Relaxed structures: K5RbS6

Biaxial strain was applied to K5RbS6 in the (100) plane. Positive strain is tensile. Indices refer to the conventional cell of the ordered crystal (Amm2). On the hexagonal axes of the simpler crystal in which Rb and K aren't told apart, (100) is of the type {0001}. The atoms and the rest of the lattice relaxed, so that the only stress is the imposed one.

K5RbS6 (Amm2), -1.5% biaxial strain in the (100) plane, relaxed in PBE:
{"group": "Amm2", "cell": {"a": 6.074, "b": 14.758, "c": 8.48}, "sites": [["K", "2a", 0, 0, 0.6929], ["K", "4d", 0, 0.1507, 0.153], ["K", "4e", 0.5, 0.1805, 0.8202], ["Rb", "2b", 0.5, 0, 0.3641], ["S", "4c", 0.3241, 0, 0.9933], ["S", "8f", 0.1768, 0.1697, 0.5025]]}

K5RbS6 (Amm2), -3% biaxial strain in the (100) plane, relaxed in PBE:
{"group": "Amm2", "cell": {"a": 6.163, "b": 14.533, "c": 8.35}, "sites": [["K", "2a", 0, 0, 0.696], ["K", "4d", 0, 0.1487, 0.1514], ["K", "4e", 0.5, 0.1821, 0.8187], ["Rb", "2b", 0.5, 0, 0.3677], ["S", "4c", 0.327, 0, 0.9931], ["S", "8f", 0.1741, 0.1698, 0.5025]]}

K5RbS6 (Amm2), -4.5% biaxial strain in the (100) plane, relaxed in PBE:
{"group": "Amm2", "cell": {"a": 6.258, "b": 14.309, "c": 8.221}, "sites": [["K", "2a", 0, 0, 0.6996], ["K", "4d", 0, 0.1465, 0.1495], ["K", "4e", 0.5, 0.1838, 0.8171], ["Rb", "2b", 0.5, 0, 0.3717], ["S", "4c", 0.3299, 0, 0.993], ["S", "8f", 0.1714, 0.1699, 0.5024]]}

K5RbS6 (Amm2), -4.5% biaxial strain in the (100) plane, other dimensions held, relaxed in PBE:
{"group": "Amm2", "cell": {"a": 5.991, "b": 14.309, "c": 8.221}, "sites": [["K", "2a", 0, 0, 0.695], ["K", "4d", 0, 0.148, 0.1519], ["K", "4e", 0.5, 0.1825, 0.8184], ["Rb", "2b", 0.5, 0, 0.3676], ["S", "4c", 0.323, 0, 0.9926], ["S", "8f", 0.1784, 0.1704, 0.5029]]}
